Computed properties of CoAu3Cu2Sn6 (C2/m)

The starting structure is that of SnCu (P6_3/mmc), with 1/2 of the Cu replaced by Au and 1/6 of the Cu replaced by Co in one ordered arrangement.

Method
Our DFT code relaxed the cell in r2SCAN, with our DFT code's soft PAW datasets, plane waves to 500 eV, Gaussian smearing of 0.1 eV. That geometry also served for the hybrid HSE06 (our DFT code). A copy was also relaxed with PBEsol (our DFT code).

Computing times, on virtual CPUs of a shared AMD EPYC server
Method | k-points | One run
r2SCAN (our DFT code) | 9×9×4 | 2 min on 2 CPUs
r2SCAN (VASP) | 9×9×4 | not given
PBEsol (our DFT code) | 9×9×4 | 66 s on 2 CPUs
r2SCAN+rVV10 (our DFT code) | 9×9×4 | 72 s on 2 CPUs
HSE06 (our DFT code) | 9×9×4 | 78 s on 16 CPUs
HISS (our DFT code) | 9×9×4 | 67 s on 16 CPUs
One run is the wall time to compute the 12-atom cell from scratch, at fixed geometry with those k-points, plus any analysis of its bands, orbitals and charges, which differs between methods.

The properties listed below are for a state with no moment on Co. HSE06 tends to make a metal's bands too wide and its moments too large, so a GGA is often nearer to measurement. The density of states is a broadened average over interpolated bands, and can be 20% or more from the value at the Fermi level itself.

Properties
Formation energy (eV/atom): r2SCAN gives −0.048, PBEsol gives −0.145
Volume per atom (Å³): r2SCAN gives 20.30, PBEsol gives 19.93
Bulk modulus (GPa): PBEsol gives 97
Density of states within 0.4 eV of E_F (states/eV per atom): r2SCAN gives 0.38, HSE06 gives 0.31, PBEsol gives 0.41
Shear modulus (GPa): PBEsol gives 36
Debye temperature from elasticity (K): PBEsol gives 231

It has no band gap in r2SCAN. It has none in HSE06 or HISS either.

Stability
At 0 K, PBEsol finds no imaginary vibration at the zone centre.

Structure
data_CoAu3Cu2Sn6
_symmetry_space_group_name_H-M 'C2/m'
_symmetry_Int_Tables_number 12
_cell_length_a 13.057
_cell_length_b 4.186
_cell_length_c 8.918
_cell_angle_alpha 90
_cell_angle_beta 91.26
_cell_angle_gamma 90
loop_
_atom_site_label
_atom_site_fract_x
_atom_site_fract_y
_atom_site_fract_z
Co1 0 0.5 0.5
Cu1 0.3312 0 0.6447
Sn1 0.1852 0 0.1565
Sn2 0.476 0 0.2168
Sn3 0.1213 0 0.5218
Au1 0.821 0 0.1674
Au2 0 0 0